Relaxed structures: Zr2N

In Zr2N, one N atom in 10 was replaced by O or As. All runs used one cell of 30 atoms, in which the atoms and the lattice relaxed.

Zr2N (I41/amd), relaxed in r2SCAN+D3(BJ)-ATM:
{"group": "I4_1/amd", "origin": 2, "cell": {"a": 4.513, "c": 9.595}, "sites": [["N", "4b", 0, 0.25, 0.375], ["Zr", "8e", 0, 0.25, 0.142]]}

O substituting for N in Zr2N (I41/amd), 1 in 10, relaxed in r2SCAN:
{"group": "I-4", "cell": {"a": 10.116, "c": 9.6}, "sites": [["N", "2c", 0, 0.5, 0.25], ["N", "8g", 0.0999, 0.2, 0.7501], ["N", "8g", 0.0999, 0.7, 0.5003], ["O", "2a", 0, 0, 0], ["Zr", "4e", 0, 0, 0.2346], ["Zr", "4f", 0, 0.5, 0.0167], ["Zr", "8g", 0.0977, 0.7012, 0.2664], ["Zr", "8g", 0.0995, 0.1994, 0.5172], ["Zr", "8g", 0.1007, 0.7007, 0.7335], ["Zr", "8g", 0.1011, 0.2018, 0.9826]]}

O substituting for N in Zr2N (I41/amd), 1 in 10, relaxed in PBEsol:
{"group": "I-4", "cell": {"a": 10.044, "c": 9.494}, "sites": [["N", "2c", 0, 0.5, 0.25], ["N", "8g", 0.1, 0.2001, 0.7499], ["N", "8g", 0.1, 0.7, 0.5003], ["O", "2a", 0, 0, 0], ["Zr", "4e", 0, 0, 0.2344], ["Zr", "4f", 0, 0.5, 0.0166], ["Zr", "8g", 0.0981, 0.7009, 0.2664], ["Zr", "8g", 0.0995, 0.1995, 0.517], ["Zr", "8g", 0.1006, 0.7006, 0.7336], ["Zr", "8g", 0.1011, 0.2016, 0.9827]]}

O substituting for N in Zr2N (I41/amd), 1 in 10, relaxed in r2SCAN+D3(BJ)-ATM:
{"group": "I-4", "cell": {"a": 10.092, "c": 9.568}, "sites": [["N", "2c", 0, 0.5, 0.25], ["N", "8g", 0.0999, 0.2, 0.7501], ["N", "8g", 0.0999, 0.7, 0.5003], ["O", "2a", 0, 0, 0], ["Zr", "4e", 0, 0, 0.2349], ["Zr", "4f", 0, 0.5, 0.0163], ["Zr", "8g", 0.0977, 0.7012, 0.266], ["Zr", "8g", 0.0995, 0.1994, 0.5168], ["Zr", "8g", 0.1007, 0.7007, 0.7338], ["Zr", "8g", 0.1011, 0.2017, 0.983]]}

As substituting for N in Zr2N (I41/amd), 1 in 10, relaxed in r2SCAN:
{"group": "I-4", "cell": {"a": 10.286, "c": 9.701}, "sites": [["As", "2a", 0, 0, 0], ["N", "2c", 0, 0.5, 0.25], ["N", "8g", 0.0913, 0.701, 0.5016], ["N", "8g", 0.1036, 0.2031, 0.7475], ["Zr", "4e", 0, 0, 0.2579], ["Zr", "4f", 0, 0.5, 0.0198], ["Zr", "8g", 0.096, 0.7031, 0.7344], ["Zr", "8g", 0.0966, 0.701, 0.2686], ["Zr", "8g", 0.1016, 0.1982, 0.5166], ["Zr", "8g", 0.1071, 0.2183, 0.9781]]}

As substituting for N in Zr2N (I41/amd), 1 in 10, relaxed in PBEsol:
{"group": "I-4", "cell": {"a": 10.213, "c": 9.586}, "sites": [["As", "2a", 0, 0, 0], ["N", "2c", 0, 0.5, 0.25], ["N", "8g", 0.0914, 0.7015, 0.5013], ["N", "8g", 0.1038, 0.2026, 0.7472], ["Zr", "4e", 0, 0, 0.2587], ["Zr", "4f", 0, 0.5, 0.019], ["Zr", "8g", 0.0959, 0.7031, 0.7348], ["Zr", "8g", 0.0962, 0.7012, 0.2682], ["Zr", "8g", 0.1021, 0.1989, 0.5163], ["Zr", "8g", 0.1072, 0.2184, 0.9779]]}

As substituting for N in Zr2N (I41/amd), 1 in 10, relaxed in r2SCAN+D3(BJ)-ATM:
{"group": "I-4", "cell": {"a": 10.263, "c": 9.662}, "sites": [["As", "2a", 0, 0, 0], ["N", "2c", 0, 0.5, 0.25], ["N", "8g", 0.0913, 0.7011, 0.5016], ["N", "8g", 0.1036, 0.203, 0.7476], ["Zr", "4e", 0, 0, 0.2584], ["Zr", "4f", 0, 0.5, 0.0192], ["Zr", "8g", 0.0961, 0.7031, 0.7349], ["Zr", "8g", 0.0964, 0.7011, 0.268], ["Zr", "8g", 0.1018, 0.1983, 0.5162], ["Zr", "8g", 0.1071, 0.2183, 0.9788]]}
